Monoclinic AgCoHf2F11 from first principles

The starting structure is that of NaHf2VF11 (C2/m), with V replaced by Co, and Na replaced by Ag.

Method
VASP relaxed the atoms and the lattice in PBE+U, with PBE PAW potentials (F, Co, Ag, Hf_pv), a 520 eV cutoff, Gaussian smearing of 0.05 eV, U = 3.32 eV on Co d and 4×4×3 k-points along the computed cell's own vectors. r2SCAN was run once at that geometry, with no U, from the same starting spins. The spins are collinear and spin–orbit coupling is left out, so no moment has an orbital part. An atom's moment is the part within a sphere round it, so the atoms' moments needn't add up to the cell's. In a test, such moments on V to Ni lay typically 0.2 to 0.4 μB from measured ordered moments.

Computing times, on virtual CPUs of a shared server
Method | k-points | Work | Runs | Total CPU time
PBE+U (VASP) | 4×4×3 | 1 cell of 15 atoms, relaxed | 2 | 52 min
r2SCAN (VASP) | 4×4×3 | 1 cell of 15 atoms, fixed geometry | 1 | 49 min
A total includes any relaxation, mostly from another method's geometry, and further runs for band edges, spin states, other properties or references, whose cells and meshes can differ.

The PBE+U formation energy is against the pure elements, each relaxed by the same method but with no U on Co. It includes the fitted corrections of Wang et al. (2021) that the Materials Project uses: −0.462 eV for each F and −1.638 eV for each Co. In a test on known compounds, such values lay typically 0.05 eV per atom from measured enthalpies, and over 0.18 in one case of ten. It doesn't show whether the crystal is stable against other compounds.

Structure
The crystal is monoclinic (C2/m). Its 15-atom cell in POSCAR format:
AgCoHf2F11
1.0
4.6354 -3.466 0.0369
4.6354 3.466 0.0369
-3.3613 0 7.0092
F Co Ag Hf
11 1 1 2
Direct
0.8086 0.2358 0.3193
0.7642 0.1914 0.6807
0.1914 0.7642 0.6807
0.2358 0.8086 0.3193
0.5 0.5 0.5
0.3364 0.6636 0
0.6636 0.3364 0
0.245 0.245 0.6528
0.755 0.755 0.3472
0.2823 0.2823 0.1192
0.7177 0.7177 0.8808
0 0 0.5
0 0 0
0.5141 0.5141 0.2421
0.4859 0.4859 0.7579

Spin moments in μB, in the same order of atoms:
PBE+U: 0.02 0.02 0.02 0.02 0.00 0.00 0.00 0.02 0.02 0.00 0.00 2.82 0.00 0.01 0.01
r2SCAN: 0.02 0.02 0.02 0.02 0.00 0.00 0.00 0.03 0.03 0.00 0.00 2.80 0.00 0.01 0.01

Results
Net spin moment of the 15-atom cell: PBE+U gives 3.00 μB, r2SCAN gives 3.00 μB
Formation energy: PBE+U gives −3.433 eV/atom
Volume: PBE+U gives 15.07 Å³ per atom

In PBE+U the state given has parallel spins, and a gap at the computed k-points. Its spins started with sizes of 4 μB on Co. The crystal was relaxed from a start with parallel spins. No other order was tried, so the true one is left open. The relaxation kept the symmetry of the atoms and their starting spins. Any distortions of under 0.02 Å were then averaged out.